Orthorhombic AgAu2Sb from first principles

This crystal was derived from InAu2Sb (Pmmm) by replacing In by Ag.

Structure relaxed by PBEsol in the program VASP. Also run on that structure: the hybrid HSE06 (VASP). Relaxed separately: r2SCAN (VASP) and r2SCAN-L (VASP).

Computing times, on virtual CPUs of a shared Intel Xeon server
Method | k-points | One run
PBEsol (VASP) | 10×10×7 | 70 s on 1 CPU
r2SCAN (VASP) | 10×10×7 | 2.1 min on 4 CPUs
r2SCAN-L (VASP) | 10×10×7 | 2.7 min on 2 CPUs
HSE06 (VASP) | 8×8×6 | 13 min on 16 CPUs
One run is the wall time to compute the 4-atom cell from scratch, at fixed geometry with those k-points, plus any analysis of its bands, orbitals and charges, which differs between methods. HSE06 (VASP) takes its exact exchange from every second k-point along each axis.

A machine-learned potential finds that this structure, once disturbed, distorts and gains at least 39 meV per atom. The Fermi velocity is from interpolated bands, which at times puts it 10 to 20% too low. HSE06 tends to make a metal's bands too wide and its moments too large, so a GGA is often nearer to measurement. r2SCAN-L is an orbital-free form of r2SCAN, which takes the density's Laplacian in place of the kinetic energy density. The density of states is a broadened average over interpolated bands, and can be 20% or more from the value at the Fermi level itself.

Orthorhombic, Pmmm (No. 47), with a = 3.679 Å, b = 4.179 Å, c = 5.451 Å
Ag 1c (0, 0, 1/2)
Sb 1f (1/2, 1/2, 0)
Au 1a (0, 0, 0), 1h (1/2, 1/2, 1/2)

Property | PBEsol | HSE06 | r2SCAN | r2SCAN-L
Formation energy (eV/atom) | 0.105 | n/a | 0.065 | 0.080
Volume per atom (Å³) | 20.95 | n/a | 21.67 | 22.21
Density of states at E_F (states/eV per atom) | 0.35 | 0.26 | 0.33 | 0.35
Mean Fermi velocity (10⁵ m/s) | 10.3 | 13.5 | 11.2 | 10.6

It has no band gap in PBEsol. It has none in HSE06 either. Local-orbital optB88-vdW in the program SIESTA has no result, as it relaxes the crystal to another structure.

The machine-learned potential SevenNet-l3i5 relaxes the crystal into a higher symmetry, or very nearly so. In PBEsol it is unstable against its elements.